Relaxed structures: PtMn

Biaxial strain was applied to PtMn in the (110) plane. Positive strain is tensile. The atoms and the rest of the lattice relaxed, so that the only stress is the imposed one.

PtMn (P4/mmm), spin-polarized, relaxed in optB88-vdW (VASP):
{"group": "P4/mmm", "cell": {"a": 2.799, "c": 3.715}, "sites": [["Mn", "1a", 0, 0, 0], ["Pt", "1d", 0.5, 0.5, 0.5]]}

PtMn (P4/mmm), spin-polarized, relaxed in HSEsol (our DFT code):
{"group": "P4/mmm", "cell": {"a": 2.857, "c": 3.623}, "sites": [["Mn", "1a", 0, 0, 0], ["Pt", "1d", 0.5, 0.5, 0.5]]}

PtMn (P4/mmm), +0.75% biaxial strain in the (110) plane, spin-polarized, relaxed in r2SCAN (our DFT code):
{"group": "Cmmm", "cell": {"a": 3.986, "b": 4.047, "c": 3.689}, "sites": [["Mn", "2a", 0, 0, 0], ["Pt", "2c", 0, 0.5, 0.5]]}

PtMn (P4/mmm), +0.75% biaxial strain in the (110) plane, spin-polarized, relaxed in PBEsol (our DFT code):
{"group": "Cmmm", "cell": {"a": 3.849, "b": 3.907, "c": 3.725}, "sites": [["Mn", "2a", 0, 0, 0], ["Pt", "2c", 0, 0.5, 0.5]]}

PtMn (P4/mmm), +0.75% biaxial strain in the (110) plane, spin-polarized, relaxed in optB88-vdW (VASP):
{"group": "Cmmm", "cell": {"a": 3.928, "b": 3.988, "c": 3.742}, "sites": [["Mn", "2a", 0, 0, 0], ["Pt", "2c", 0, 0.5, 0.5]]}

PtMn (P4/mmm), +1.5% biaxial strain in the (110) plane, spin-polarized, relaxed in r2SCAN (our DFT code):
{"group": "Cmmm", "cell": {"a": 3.954, "b": 4.077, "c": 3.716}, "sites": [["Mn", "2a", 0, 0, 0], ["Pt", "2c", 0, 0.5, 0.5]]}

PtMn (P4/mmm), +1.5% biaxial strain in the (110) plane, spin-polarized, relaxed in PBEsol (our DFT code):
{"group": "Cmmm", "cell": {"a": 3.82, "b": 3.936, "c": 3.753}, "sites": [["Mn", "2a", 0, 0, 0], ["Pt", "2c", 0, 0.5, 0.5]]}

PtMn (P4/mmm), +1.5% biaxial strain in the (110) plane, spin-polarized, relaxed in optB88-vdW (VASP):
{"group": "Cmmm", "cell": {"a": 3.898, "b": 4.018, "c": 3.77}, "sites": [["Mn", "2a", 0, 0, 0], ["Pt", "2c", 0, 0.5, 0.5]]}

PtMn (P4/mmm), +2.25% biaxial strain in the (110) plane, spin-polarized, relaxed in r2SCAN (our DFT code):
{"group": "Cmmm", "cell": {"a": 3.923, "b": 4.107, "c": 3.743}, "sites": [["Mn", "2a", 0, 0, 0], ["Pt", "2c", 0, 0.5, 0.5]]}

PtMn (P4/mmm), +2.25% biaxial strain in the (110) plane, spin-polarized, relaxed in PBEsol (our DFT code):
{"group": "Cmmm", "cell": {"a": 3.791, "b": 3.965, "c": 3.781}, "sites": [["Mn", "2a", 0, 0, 0], ["Pt", "2c", 0, 0.5, 0.5]]}

PtMn (P4/mmm), +2.25% biaxial strain in the (110) plane, spin-polarized, relaxed in optB88-vdW (VASP):
{"group": "Cmmm", "cell": {"a": 3.867, "b": 4.048, "c": 3.798}, "sites": [["Mn", "2a", 0, 0, 0], ["Pt", "2c", 0, 0.5, 0.5]]}

PtMn (P4/mmm), +2.25% biaxial strain in the (110) plane, spin-polarized, relaxed in HSEsol (our DFT code):
{"group": "Cmmm", "cell": {"a": 3.948, "b": 4.131, "c": 3.705}, "sites": [["Mn", "2a", 0, 0, 0], ["Pt", "2c", 0, 0.5, 0.5]]}

PtMn (P4/mmm), +2.25% biaxial strain in the (110) plane, spin-polarized, relaxed in HSE06 (our DFT code):
{"group": "Cmmm", "cell": {"a": 3.995, "b": 4.179, "c": 3.733}, "sites": [["Mn", "2a", 0, 0, 0], ["Pt", "2c", 0, 0.5, 0.5]]}

PtMn (P4/mmm), +2.25% biaxial strain in the (110) plane, other dimensions held, spin-polarized, relaxed in r2SCAN (our DFT code):
{"group": "Cmmm", "cell": {"a": 4.017, "b": 4.107, "c": 3.743}, "sites": [["Mn", "2a", 0, 0, 0], ["Pt", "2c", 0, 0.5, 0.5]]}

PtMn (P4/mmm), +2.25% biaxial strain in the (110) plane, other dimensions held, spin-polarized, relaxed in PBEsol (our DFT code):
{"group": "Cmmm", "cell": {"a": 3.878, "b": 3.965, "c": 3.781}, "sites": [["Mn", "2a", 0, 0, 0], ["Pt", "2c", 0, 0.5, 0.5]]}

PtMn (P4/mmm), +2.25% biaxial strain in the (110) plane, other dimensions held, spin-polarized, relaxed in optB88-vdW (VASP):
{"group": "Cmmm", "cell": {"a": 3.959, "b": 4.048, "c": 3.798}, "sites": [["Mn", "2a", 0, 0, 0], ["Pt", "2c", 0, 0.5, 0.5]]}
